Zr5SiN8 (R-3m)

This crystal was built from Ge5SiN8 (R-3m; itself made from Ge3N4 by substitution) by replacing Ge by Zr.

Structure relaxed by PBEsol in the program VASP. Relaxed separately: the machine-learned potential MACE-MPA-0+D3(BJ).

Computing times, on virtual CPUs of a shared server
Method | k-points | One run
PBEsol (VASP) | 5×5×5 | 3 min on 1 CPU
MACE-MPA-0+D3(BJ) | n/a | under 1 s on 1 CPU
One run is the wall time to compute the 14-atom cell from scratch, at fixed geometry with those k-points, plus any analysis of its bands, orbitals and charges, which differs between methods.

A machine-learned potential finds that this structure, once disturbed, distorts and gains at least 126 meV per atom.

data_Zr5SiN8
_symmetry_space_group_name_H-M 'R-3m'
_symmetry_Int_Tables_number 166
_cell_length_a 6.385
_cell_length_b 6.385
_cell_length_c 14.937
_cell_angle_alpha 90
_cell_angle_beta 90
_cell_angle_gamma 120
loop_
_atom_site_label
_atom_site_fract_x
_atom_site_fract_y
_atom_site_fract_z
N1 0.1479 0.2957 0.0783
N2 0 0 0.2428
Si1 0 0 0
Zr1 0 0.5 0.5
Zr2 0 0 0.3762

Si has 6 N at 2.01 Å.

Property | Method and value
Band gap (eV) | PBEsol gives 0.63
Formation energy (eV/atom) | PBEsol gives −1.414, MACE-MPA-0+D3(BJ) gives −1.384
Volume per atom (Å³) | PBEsol gives 12.56, MACE-MPA-0+D3(BJ) gives 12.59
Bulk modulus (GPa) | MACE-MPA-0+D3(BJ) gives 189
Harmonic-mean electron mass (m_e) | PBEsol gives 0.331

In PBEsol the gap is indirect; the valence edge is mainly N p; the conduction edge is mainly Zr d.

At 0 K, MACE-MPA-0+D3(BJ) finds no imaginary vibration at the zone centre.